Monoclinic La2InGaO6 from first principles

This crystal was derived from LaInO3 (Pnma) by replacing 50% of the In by Ga in an ordered pattern.

The geometry is from HSE06 (VASP, 520 eV cutoff) under symmetry constraints. Values from r2SCAN (VASP) and the machine-learned potential SevenNet-l3i5 follow a separate relaxation.

Computing times, on virtual CPUs of a shared Intel Xeon server
Method | k-points | One run
HSE06 (VASP) | 2×2×2 | 13 min on 16 CPUs
r2SCAN (VASP) | 4×3×4 | 2.8 min on 12 CPUs
SCAN (VASP) | 4×3×4 | 6.6 min on 4 CPUs
TM (VASP) | 4×3×4 | 34 min on 4 CPUs
B3PW91 (VASP) | 2×2×2 | 4.3 min on 16 CPUs
SevenNet-l3i5 | n/a | 1.3 s on 1 CPU
One run is the wall time to compute the 20-atom cell from scratch, at fixed geometry with those k-points, plus any analysis of its bands, orbitals and charges, which differs between methods. Semilocal runs correct the energies, forces and stresses of HSE06 (VASP) for a coarse k-mesh, and a single run's time leaves them out.

The HSE06 k-mesh is coarse, which can put its gap about 0.1 eV off.

The crystal is monoclinic (P21/c). Its primitive cell in extended XYZ format, in Å:
20
Lattice="5.7476 0 0 0 8.0183 -0.0248 0 -0.0172 5.6079" pbc="T T T"
O 2.696 2.076 3.334
O 3.051 5.925 2.249
O 0.178 6.094 0.518
O 5.57 1.907 5.066
O 1.23 4.423 3.88
O 4.518 3.579 1.703
O 1.749 3.608 1.194
O 3.998 4.393 4.39
O 4.104 7.579 4.495
O 1.644 0.422 1.088
O 4.623 0.393 1.598
O 1.125 7.608 3.985
Ga 0 0 0
Ga 2.874 4.001 2.792
In 2.874 -0.009 2.804
In 0 4.009 -0.012
La 0.274 1.997 2.727
La 5.474 6.004 2.856
La 2.6 5.998 5.519
La 3.148 2.003 0.065

At 0 K, SevenNet-l3i5 finds no imaginary vibration in a supercell of 80 atoms. Its HSE06 energy of mixing from LaInO3 and LaGaO3 in the Pnma structure is +16 meV/atom.

Property | HSE06 | r2SCAN | SevenNet-l3i5
Band gap (eV) | 4.93 | 3.96 | n/a
Formation energy (eV/atom) | −2.740 | −2.916 | −2.588
Volume per atom (Å³) | 12.92 | 13.01 | 13.37
Bulk modulus (GPa) | n/a | n/a | 150
Harmonic-mean electron mass (m_e) | n/a | 0.507 | n/a

In HSE06 the valence edge is mainly O p. LDA in the program GPAW has no result, as it didn't converge within the allowed steps.